K2GeWF12 (Cmmm)

This crystal was modelled from K2SnWF12 (Cmmm; itself made from KBiF6 by substitution) by replacing Sn by Ge.

Structure relaxed by LDA in the program GPAW. Also run on that structure: the hybrid PBE0@PBE (GPAW). Relaxed separately: the machine-learned potential PET-MAD-S 1.6.

Computing times, on virtual CPUs of a shared server
Method | k-points | One run
LDA (GPAW) | 5×5×3 | 5.5 min on 2 CPUs
PBE0@PBE (GPAW) | 3×3×2 | 2.5 min on 4 CPUs
PET-MAD-S 1.6 | n/a | under 1 s on 1 CPU
One run is the wall time to compute the 16-atom cell from scratch, at fixed geometry with those k-points, plus any analysis of its bands, orbitals and charges, which differs between methods.

Spin-orbit coupling is left out of the properties listed below, though the crystal holds W.

The crystal is orthorhombic (Cmmm). Its primitive cell in fractional coordinates:
a, b, c = 5.094, 5.094, 9.099 Å; α, β, γ = 90°, 90°, 92.42°
F 0.7443 0.7443 0
F 0.2557 0.2557 0
F 0.2495 0.7505 0.5
F 0.7505 0.2495 0.5
F 0.8284 0.1716 0.1423
F 0.1716 0.8284 0.1423
F 0.186 0.186 0.6384
F 0.814 0.814 0.6384
F 0.186 0.186 0.3616
F 0.814 0.814 0.3616
F 0.1716 0.8284 0.8577
F 0.8284 0.1716 0.8577
K 0.5 0.5 0.1931
K 0.5 0.5 0.8069
Ge 0 0 0
W 0 0 0.5

Band gap (eV): LDA gives 1.80, PBE0@PBE gives 5.05
Formation energy (eV/atom): LDA gives −2.887, PET-MAD-S 1.6 gives −2.908
Volume per atom (Å³): LDA gives 14.74, PET-MAD-S 1.6 gives 16.28

In LDA the gap is indirect; the valence edge is mainly F p; the conduction edge is mainly W d and F p. Local-orbital PBE in the program CP2K disagrees on the volume per atom, giving 18.30 Å³.

At 0 K, PET-MAD-S 1.6 finds it unstable, with imaginary vibration at the zone centre (down to 39i cm⁻¹).